Mg2PbSe2S (Cmc21)

This crystal was modelled from CdS (P63mc) by replacing 66.7% of the S by Se in an ordered pattern, then replacing 66.7% of the Cd by Mg in an ordered pattern, then replacing Cd by Pb.

We optimised the atoms and lattice with plane-wave r2SCAN in VASP, keeping the symmetry. We then ran the hybrid HSE06@PBE (GPAW) on the result. For comparison we relaxed it with PBEsol (GPAW).

Computing times, on virtual CPUs of a shared AMD EPYC server
Method | k-points | One run
r2SCAN (VASP) | 4×4×4 | not given
r2SCAN (GPAW) | 4×4×4 | 5 min on 8 CPUs
PBEsol (GPAW) | 4×4×4 | 3.2 min on 4 CPUs
MS2 (VASP) | 4×4×4 | not given
HSE06@PBE (GPAW) | 2×2×2 | 87 s on 4 CPUs
One run is the wall time to compute the 12-atom cell from scratch, at fixed geometry with those k-points, plus any analysis of its bands, orbitals and charges, which differs between methods.

Spin-orbit coupling is left out of the properties listed below, though the crystal holds Pb. The formation energy's elemental references include the S8 molecule.

data_Mg2PbSe2S
_symmetry_space_group_name_H-M 'Cmc21'
_symmetry_Int_Tables_number 36
_cell_length_a 12.747
_cell_length_b 8.045
_cell_length_c 6.675
_cell_angle_alpha 90
_cell_angle_beta 90
_cell_angle_gamma 90
loop_
_atom_site_label
_atom_site_fract_x
_atom_site_fract_y
_atom_site_fract_z
S1 0 0.2173 0.399
Se1 0.3147 0.1435 0.3771
Pb1 0 0.1645 0.99
Mg1 0.1662 0.3401 0.4939

Mg has 1 S at 2.42 and 3 Se at 2.57 to 2.59 Å; Pb has 2 S at 2.76 to 3.13 and 2 Se at 2.92 Å.

Band gap (eV): r2SCAN gives 2.48, HSE06@PBE gives 2.79, PBEsol gives 2.05
Formation energy (eV/atom): r2SCAN gives −1.161, PBEsol gives −0.941
Volume per atom (Å³): r2SCAN gives 28.52, PBEsol gives 27.96
Harmonic-mean electron mass (m_e): r2SCAN gives 0.949, PBEsol gives 0.783
Harmonic-mean hole mass (m_e): r2SCAN gives 1.16

In r2SCAN the gap is indirect; the valence edge is mainly Se p and S p. Local-orbital PBEsol in the program SIESTA has no result, as it relaxes the crystal to another structure.

At 0 K, the machine-learned potential PET-OMAD-S finds no imaginary vibration in a supercell of 24 atoms.